Relaxed structures: SnGeSi14

In SnGeSi14, one Si atom in 28 (site 1 of 5) was replaced by Al or Ga. All runs used one cell of 32 atoms, in which the atoms and the lattice relaxed.

Al substituting for Si (site 1 of 5) in SnGeSi14 (P-42m), 1 in 28, relaxed in PBE (GPAW):
32
Lattice="-5.5699 5.5699 -0.0036 -5.557 -5.557 0 5.5671 -0.01 11.2026" pbc="T T T"
Ge 0.002 -0.002 0.007
Si -2.78 2.78 0.003
Si -4.173 -1.384 1.366
Al -6.977 1.42 1.393
Si -1.397 1.397 1.389
Si -4.166 4.166 1.398
Si -5.557 -2.778 2.739
Si -2.779 0 2.739
Si -8.369 -0.035 2.813
Si -5.522 2.812 2.813
Si -4.111 -4.103 4.108
Si -7.036 -1.496 4.116
Si -1.454 -1.446 4.108
Si -4.061 1.479 4.116
Si -2.788 -2.769 5.581
Sn -5.552 -0.005 5.576
Sn -0.017 0.017 5.64
Si -2.758 2.758 5.644
Si -1.463 -4.094 7.038
Si -4.094 -1.463 7.092
Si 1.473 -1.473 7.094
Si -1.465 1.465 7.156
Si -0.015 -2.802 8.412
Si 2.802 0.015 8.412
Si -2.788 -0.012 8.469
Si 0.012 2.788 8.469
Si -1.38 -1.418 9.8
Si -4.19 1.409 9.79
Si 1.418 1.38 9.8
Si -1.409 4.19 9.79
Si 2.753 -2.753 11.144
Ge 0.009 -0.009 11.169

Ga substituting for Si (site 1 of 5) in SnGeSi14 (P-42m), 1 in 28, relaxed in PBE (GPAW):
32
Lattice="-5.5658 5.5658 -0.003 -5.5549 -5.5549 0 5.5633 -0.0084 11.1956" pbc="T T T"
Si -2.778 2.778 0.004
Ge -5.563 5.563 0.005
Si -4.169 -1.386 1.369
Ga -6.971 1.416 1.391
Si -1.395 1.395 1.389
Si -4.163 4.163 1.399
Si -5.555 -2.777 2.74
Si -2.778 0 2.74
Si -8.359 -0.027 2.801
Si -5.528 2.804 2.801
Si -4.107 -4.101 4.105
Si -7.034 -1.491 4.111
Si -1.454 -1.448 4.105
Si -4.064 1.479 4.111
Si -2.786 -2.769 5.579
Sn -5.55 -0.005 5.574
Sn -0.016 0.016 5.632
Si -2.759 2.759 5.635
Si -1.463 -4.092 7.04
Si -4.092 -1.463 7.088
Si 1.472 -1.472 7.09
Si -1.465 1.465 7.146
Si -0.013 -2.799 8.411
Si 2.799 0.013 8.411
Si -2.786 -0.01 8.463
Si 0.01 2.786 8.463
Si -1.381 -1.415 9.796
Si -4.185 1.407 9.788
Si 1.415 1.381 9.796
Si -1.407 4.185 9.788
Si 2.758 -2.758 11.147
Ge 0.008 -0.008 11.167
